Relaxed structures: SnGeBi4Se8

Sheets with different numbers of (100) layers were taken from layered SnGeBi4Se8, stacked as in the bulk. Indices refer to the conventional cell of the ordered crystal (Cm). On the hexagonal axes of the simpler crystal in which Ge and Sn aren't told apart, (100) is of the type {0001}. Each sheet stands free in vacuum, and its atoms and in-plane lattice relaxed.

A sheet of SnGeBi4Se8 (Cm), 1 layer, relaxed in PBE+D3(BJ) (GPAW):
14
Lattice="7.0891 0 0 0 4.1004 0 0 0 23.6183" pbc="T T F"
Se 7.08 0 6.483
Se 3.542 2.05 6.479
Bi 2.362 0 8.061
Bi 5.905 2.05 8.064
Se 4.715 0 10.029
Se 1.178 2.05 10.023
Bi 0.001 0 11.93
Bi 3.54 2.05 11.943
Se 2.355 0 13.563
Se 5.908 2.05 13.553
Sn 4.727 0 15.783
Ge 1.207 2.05 15.815
Se 0.116 0 17.09
Se 3.442 2.05 17.152

A sheet of SnGeBi4Se8 (Cm), 2 layers, relaxed in PBE+D3(BJ) (GPAW):
28
Lattice="7.1017 0 0 0 4.1041 0 0 0 36.6571" pbc="T T F"
Se 3.542 2.052 6.447
Se 7.086 0 6.452
Bi 2.361 0 8.026
Bi 5.909 2.052 8.028
Se 4.714 0 9.994
Se 1.173 2.052 9.986
Bi 7.095 0 11.886
Bi 3.536 2.052 11.899
Se 2.347 0 13.519
Se 5.911 2.052 13.507
Sn 4.726 0 15.695
Ge 1.197 2.052 15.758
Se 0.088 0 17.043
Se 3.452 2.052 17.085
Se 2.37 0 19.573
Se 5.918 2.052 19.562
Bi 4.739 0 21.152
Bi 1.189 2.052 21.155
Se 0.002 0 23.116
Se 3.548 2.052 23.118
Bi 2.362 0 25.028
Bi 5.919 2.052 25.018
Se 4.736 0 26.64
Se 1.178 2.052 26.649
Ge 0.025 0 28.892
Sn 3.555 2.052 28.861
Se 2.266 0 30.226
Se 6.035 2.052 30.167
